Relaxed structures: HfZrO4

In HfZrO4, every Zr atom was replaced by Ti or Sn. Each began in the structure of HfZrO4, and the atoms and the lattice relaxed within its symmetry.

HfTiO4 (Pc), relaxed in r2SCAN (VASP):
{"group": "Pc", "cell": {"a": 4.946, "b": 4.933, "c": 5.323, "beta": 96.33}, "sites": [["Hf", "2a", 0.7585, 0.2823, 0.037], ["O", "2a", 0.1227, 0.0471, 0.1114], ["O", "2a", 0.4927, 0.4528, 0.7025], ["O", "2a", 0.613, 0.0551, 0.3413], ["O", "2a", 0.9947, 0.4553, 0.3605], ["Ti", "2a", 0.2924, 0.2229, 0.4473]]}

HfSnO4 (Pnc2), relaxed in r2SCAN (VASP):
{"group": "Pnc2", "cell": {"a": 5.217, "b": 4.843, "c": 5.708}, "sites": [["Hf", "2b", 0.5, 0, 0.0685], ["O", "4c", 0.1744, 0.2315, 0.1463], ["O", "4c", 0.3288, 0.7212, 0.8595], ["Sn", "2a", 0, 0, 0.4199]]}

HfTiO4 (Pc), held on the lattice of HfZrO4, relaxed in r2SCAN (VASP):
{"group": "Pc", "cell": {"a": 5.069, "b": 5.043, "c": 5.254, "beta": 90.19}, "sites": [["Hf", "2a", 0.7769, 0.2647, 0.0437], ["O", "2a", 0.122, 0.027, 0.1252], ["O", "2a", 0.4863, 0.4751, 0.6778], ["O", "2a", 0.6091, 0.0506, 0.3509], ["O", "2a", 0.988, 0.4525, 0.3547], ["Ti", "2a", 0.2917, 0.242, 0.4477]]}
